Relaxed structures: MgSnS2

In MgSnS2, every Sn atom was replaced by Ge or Pb. Each began in the structure of MgSnS2, and the atoms and the lattice relaxed within its symmetry.

MgSnS2 (P63mc), relaxed in LDA (GPAW):
{"group": "P6_3mc", "cell": {"a": 3.882, "c": 14.462}, "sites": [["Mg", "2b", "1/3", "2/3", 0.4048], ["S", "2b", "1/3", "2/3", 0.5754], ["S", "2b", "1/3", "2/3", 0.8443], ["Sn", "2b", "1/3", "2/3", 0.1755]]}

MgSnS2 (P63mc), relaxed in r2SCAN+rVV10+SOC (our DFT code):
{"group": "P6_3mc", "cell": {"a": 3.942, "c": 14.789}, "sites": [["Mg", "2b", "1/3", "2/3", 0.404], ["S", "2b", "1/3", "2/3", 0.5747], ["S", "2b", "1/3", "2/3", 0.8497], ["Sn", "2b", "1/3", "2/3", 0.1717]]}

MgSnS2 (P63mc), relaxed in SCAN+rVV10 (VASP):
{"group": "P6_3mc", "cell": {"a": 3.936, "c": 14.733}, "sites": [["Mg", "2b", "1/3", "2/3", 0.4039], ["S", "2b", "1/3", "2/3", 0.5745], ["S", "2b", "1/3", "2/3", 0.8491], ["Sn", "2b", "1/3", "2/3", 0.1725]]}

MgGeS2 (P63mc), relaxed in rVV10 (our DFT code):
{"group": "P6_3mc", "cell": {"a": 3.886, "c": 14.334}, "sites": [["Ge", "2b", "1/3", "2/3", 0.1713], ["Mg", "2b", "1/3", "2/3", 0.4048], ["S", "2b", "1/3", "2/3", 0.5812], ["S", "2b", "1/3", "2/3", 0.8427]]}

MgGeS2 (P63mc), relaxed in LDA (GPAW):
{"group": "P6_3mc", "cell": {"a": 3.771, "c": 13.885}, "sites": [["Ge", "2b", "1/3", "2/3", 0.1757], ["Mg", "2b", "1/3", "2/3", 0.4055], ["S", "2b", "1/3", "2/3", 0.5828], ["S", "2b", "1/3", "2/3", 0.8359]]}

MgGeS2 (P63mc), relaxed in r2SCAN+rVV10+SOC (our DFT code):
{"group": "P6_3mc", "cell": {"a": 3.834, "c": 14.204}, "sites": [["Ge", "2b", "1/3", "2/3", 0.1715], ["Mg", "2b", "1/3", "2/3", 0.4045], ["S", "2b", "1/3", "2/3", 0.582], ["S", "2b", "1/3", "2/3", 0.842]]}

MgGeS2 (P63mc), relaxed in SCAN+rVV10 (VASP):
{"group": "P6_3mc", "cell": {"a": 3.826, "c": 14.107}, "sites": [["Ge", "2b", "1/3", "2/3", 0.1729], ["Mg", "2b", "1/3", "2/3", 0.4046], ["S", "2b", "1/3", "2/3", 0.5816], ["S", "2b", "1/3", "2/3", 0.8409]]}

MgPbS2 (P63mc), relaxed in rVV10 (our DFT code):
{"group": "P6_3mc", "cell": {"a": 4.034, "c": 14.928}, "sites": [["Mg", "2b", "1/3", "2/3", 0.4057], ["Pb", "2b", "1/3", "2/3", 0.1741], ["S", "2b", "1/3", "2/3", 0.5721], ["S", "2b", "1/3", "2/3", 0.8481]]}

MgPbS2 (P63mc), relaxed in LDA (GPAW):
{"group": "P6_3mc", "cell": {"a": 3.932, "c": 14.523}, "sites": [["Mg", "2b", "1/3", "2/3", 0.4056], ["Pb", "2b", "1/3", "2/3", 0.1763], ["S", "2b", "1/3", "2/3", 0.5736], ["S", "2b", "1/3", "2/3", 0.8446]]}

MgPbS2 (P63mc), relaxed in r2SCAN+rVV10+SOC (our DFT code):
{"group": "P6_3mc", "cell": {"a": 3.984, "c": 14.811}, "sites": [["Mg", "2b", "1/3", "2/3", 0.4052], ["Pb", "2b", "1/3", "2/3", 0.1737], ["S", "2b", "1/3", "2/3", 0.5728], ["S", "2b", "1/3", "2/3", 0.8483]]}

MgPbS2 (P63mc), relaxed in SCAN+rVV10 (VASP):
{"group": "P6_3mc", "cell": {"a": 3.981, "c": 14.758}, "sites": [["Mg", "2b", "1/3", "2/3", 0.4051], ["Pb", "2b", "1/3", "2/3", 0.174], ["S", "2b", "1/3", "2/3", 0.5725], ["S", "2b", "1/3", "2/3", 0.8484]]}

MgGeS2 (P63mc), held on the lattice of MgSnS2, relaxed in r2SCAN+rVV10 (our DFT code):
{"group": "P6_3mc", "cell": {"a": 3.942, "c": 14.787}, "sites": [["Ge", "2b", "1/3", "2/3", 0.1651], ["Mg", "2b", "1/3", "2/3", 0.4031], ["S", "2b", "1/3", "2/3", 0.582], ["S", "2b", "1/3", "2/3", 0.8498]]}

MgGeS2 (P63mc), held on the lattice of MgSnS2, relaxed in rVV10 (our DFT code):
{"group": "P6_3mc", "cell": {"a": 3.991, "c": 14.898}, "sites": [["Ge", "2b", "1/3", "2/3", 0.1655], ["Mg", "2b", "1/3", "2/3", 0.4035], ["S", "2b", "1/3", "2/3", 0.5813], ["S", "2b", "1/3", "2/3", 0.8497]]}

MgGeS2 (P63mc), held on the lattice of MgSnS2, relaxed in LDA (GPAW):
{"group": "P6_3mc", "cell": {"a": 3.882, "c": 14.462}, "sites": [["Ge", "2b", "1/3", "2/3", 0.1699], ["Mg", "2b", "1/3", "2/3", 0.4038], ["S", "2b", "1/3", "2/3", 0.5832], ["S", "2b", "1/3", "2/3", 0.843]]}

MgGeS2 (P63mc), held on the lattice of MgSnS2, relaxed in r2SCAN+rVV10+SOC (our DFT code):
{"group": "P6_3mc", "cell": {"a": 3.942, "c": 14.788}, "sites": [["Ge", "2b", "1/3", "2/3", 0.1651], ["Mg", "2b", "1/3", "2/3", 0.4031], ["S", "2b", "1/3", "2/3", 0.582], ["S", "2b", "1/3", "2/3", 0.8498]]}

MgGeS2 (P63mc), held on the lattice of MgSnS2, relaxed in SCAN+rVV10 (VASP):
{"group": "P6_3mc", "cell": {"a": 3.935, "c": 14.73}, "sites": [["Ge", "2b", "1/3", "2/3", 0.1659], ["Mg", "2b", "1/3", "2/3", 0.4032], ["S", "2b", "1/3", "2/3", 0.5818], ["S", "2b", "1/3", "2/3", 0.849]]}
